Tetragonal PtPd2Li from first principles

This crystal was derived from PtPd2Cu (P4/mmm) by replacing Cu by Li.

We optimised the atoms and lattice with plane-wave r2SCAN in our DFT code, keeping the symmetry. For comparison we relaxed it with the hybrid HSE06 (our DFT code).

Computing times, on virtual CPUs of a shared AMD EPYC server
Method | k-points | One run
r2SCAN (our DFT code) | 10×10×10 | 28 s on 1 CPU
r2SCAN+rVV10 (our DFT code) | 10×10×10 | 18 s on 1 CPU
r2SCAN-L (VASP) | 10×10×10 | not given
HSE06 (our DFT code) | 8×8×8 | 48 s on 2 CPUs
HSEsol (our DFT code) | 8×8×8 | 43 s on 2 CPUs
PBEsol+DMFT (w2dynamics) | 14×14×14 | not given
One run is the wall time to compute the 4-atom cell from scratch, at fixed geometry with those k-points, plus any analysis of its bands, orbitals and charges, which differs between methods. DMFT's k-points and times are for primitive cells, which can have fewer atoms, and one run covers its bands and all the iterations of its loop.

The plasma energy is the unscreened one, from the bands' slopes on the Fermi surface, which was sampled on a fine grid of its own, and not on the k-mesh. It is not the plasmon's energy, which is shifted by transitions between bands. Among metals that have been measured, Drude fits to optical data mostly come within 10% of such values for simple and noble metals. They are up to about 40% lower for transition metals and their compounds, and lower still for strongly correlated ones. The mean over directions is a root mean square. Spin-orbit coupling can matter with Pt: in tests on metals with 5d elements, it lowered the plasma energy by 5% typically and 17% at most. The resistivity is only the part that phonons cause in a perfect, ordered crystal, by the Boltzmann equation with harmonic phonons and no thermal expansion. In tests, half of 74 compounds measured 1.1 to 2 times r2SCAN's value, or 1.2 to 2.1 times PBEsol's, in part from their defects. A quarter measured more, carbides often several times as much, and a few about a third less than was computed. Spin-orbit coupling is left out, and can matter with Pt: in tests with Ta, W, Re, Ir and Pt, leaving it out put the resistivity 4 to 36% low. The mean over directions is the inverse of the mean conductivity, and is near a polycrystal's value. HSE06 tends to make a metal's bands too wide and its moments too large, so a GGA is often nearer to measurement.

The crystal is tetragonal (P4/mmm). Its primitive cell in POSCAR format:
PtPd2Li
1.0
3.8718 0 0
0 3.8718 0
0 0 3.7972
Li Pd Pt
1 2 1
Direct
0.5 0.5 0
0 0.5 0.5
0.5 0 0.5
0 0 0

Formation energy (eV/atom): r2SCAN gives −0.326, HSE06 gives −0.367
Volume per atom (Å³): r2SCAN gives 14.23, HSE06 gives 14.28
Resistivity from phonons at 300 K (mean over directions), in μΩ cm: r2SCAN gives 11.78
Drude plasma energy (mean over directions), in eV: r2SCAN gives 5.82

It has no band gap in r2SCAN, and the states at the Fermi level are mainly Pd d and Pt d. It has none in HSE06 or HSEsol either. Dynamical mean-field theory (PBEsol+DMFT in w2dynamics; U = 5.1 eV and J = 0.7 eV on Pd d) describes the paramagnet at 600 K. Such results depend on U and J. The paramagnet is a Fermi liquid. It has a mass enhancement of 1.1 and no large unscreened d moment.

At 0 K, r2SCAN finds no imaginary vibration in a supercell of 256 atoms.